Relaxed structures: BiSeBr

In BiSeBr, every Se atom was replaced by S or Te. Each began in the structure of BiSeBr, and the atoms and the lattice relaxed within its symmetry.

BiSeBr (P63mc), relaxed in r2SCAN+D3(BJ) (VASP):
{"group": "P6_3mc", "cell": {"a": 4.131, "c": 12.868}, "sites": [["Bi", "2b", "1/3", "2/3", 0.9985], ["Br", "2a", 0, 0, 0.1483], ["Se", "2b", "1/3", "2/3", 0.3789]]}

BiSeBr (P63mc), relaxed in r2SCAN+rVV10 (VASP):
{"group": "P6_3mc", "cell": {"a": 4.127, "c": 12.862}, "sites": [["Bi", "2b", "1/3", "2/3", 0.9988], ["Br", "2a", 0, 0, 0.1484], ["Se", "2b", "1/3", "2/3", 0.3785]]}

BiSBr (P63mc), relaxed in r2SCAN+D3(BJ) (VASP):
{"group": "P6_3mc", "cell": {"a": 4.055, "c": 12.593}, "sites": [["Bi", "2b", "1/3", "2/3", 0.9938], ["Br", "2a", 0, 0, 0.1488], ["S", "2b", "1/3", "2/3", 0.3831]]}

BiSBr (P63mc), relaxed in rev-vdW-DF2 (VASP):
{"group": "P6_3mc", "cell": {"a": 4.066, "c": 12.512}, "sites": [["Bi", "2b", "1/3", "2/3", 0.9939], ["Br", "2a", 0, 0, 0.1512], ["S", "2b", "1/3", "2/3", 0.3806]]}

BiSBr (P63mc), relaxed in LDA (GPAW):
{"group": "P6_3mc", "cell": {"a": 3.997, "c": 12.076}, "sites": [["Bi", "2b", "1/3", "2/3", 0.994], ["Br", "2a", 0, 0, 0.154], ["S", "2b", "1/3", "2/3", 0.3776]]}

BiSBr (P63mc), relaxed in r2SCAN+rVV10 (VASP):
{"group": "P6_3mc", "cell": {"a": 4.052, "c": 12.587}, "sites": [["Bi", "2b", "1/3", "2/3", 0.9941], ["Br", "2a", 0, 0, 0.1489], ["S", "2b", "1/3", "2/3", 0.3827]]}

BiTeBr (P63mc), relaxed in r2SCAN+D3(BJ) (VASP):
{"group": "P6_3mc", "cell": {"a": 4.287, "c": 13.28}, "sites": [["Bi", "2b", "1/3", "2/3", 0.0052], ["Br", "2a", 0, 0, 0.1459], ["Te", "2b", "1/3", "2/3", 0.3746]]}

BiTeBr (P63mc), relaxed in rev-vdW-DF2 (VASP):
{"group": "P6_3mc", "cell": {"a": 4.296, "c": 13.17}, "sites": [["Bi", "2b", "1/3", "2/3", 0.0051], ["Br", "2a", 0, 0, 0.1489], ["Te", "2b", "1/3", "2/3", 0.3717]]}

BiTeBr (P63mc), relaxed in LDA (GPAW):
{"group": "P6_3mc", "cell": {"a": 4.218, "c": 12.671}, "sites": [["Bi", "2b", "1/3", "2/3", 0.0053], ["Br", "2a", 0, 0, 0.1518], ["Te", "2b", "1/3", "2/3", 0.3686]]}

BiTeBr (P63mc), relaxed in r2SCAN+rVV10 (VASP):
{"group": "P6_3mc", "cell": {"a": 4.285, "c": 13.282}, "sites": [["Bi", "2b", "1/3", "2/3", 0.0055], ["Br", "2a", 0, 0, 0.1459], ["Te", "2b", "1/3", "2/3", 0.3743]]}

BiSBr (P63mc), held on the lattice of BiSeBr, relaxed in r2SCAN+D3(BJ) (VASP):
{"group": "P6_3mc", "cell": {"a": 4.131, "c": 12.868}, "sites": [["Bi", "2b", "1/3", "2/3", 0.9938], ["Br", "2a", 0, 0, 0.1434], ["S", "2b", "1/3", "2/3", 0.3884]]}

BiSBr (P63mc), held on the lattice of BiSeBr, relaxed in rev-vdW-DF2 (VASP):
{"group": "P6_3mc", "cell": {"a": 4.145, "c": 12.774}, "sites": [["Bi", "2b", "1/3", "2/3", 0.9939], ["Br", "2a", 0, 0, 0.1459], ["S", "2b", "1/3", "2/3", 0.3859]]}

BiSBr (P63mc), held on the lattice of BiSeBr, relaxed in LDA (GPAW):
{"group": "P6_3mc", "cell": {"a": 4.071, "c": 12.295}, "sites": [["Bi", "2b", "1/3", "2/3", 0.994], ["Br", "2a", 0, 0, 0.1488], ["S", "2b", "1/3", "2/3", 0.3828]]}

BiSBr (P63mc), held on the lattice of BiSeBr, relaxed in r2SCAN+rVV10 (VASP):
{"group": "P6_3mc", "cell": {"a": 4.127, "c": 12.861}, "sites": [["Bi", "2b", "1/3", "2/3", 0.9941], ["Br", "2a", 0, 0, 0.1436], ["S", "2b", "1/3", "2/3", 0.388]]}
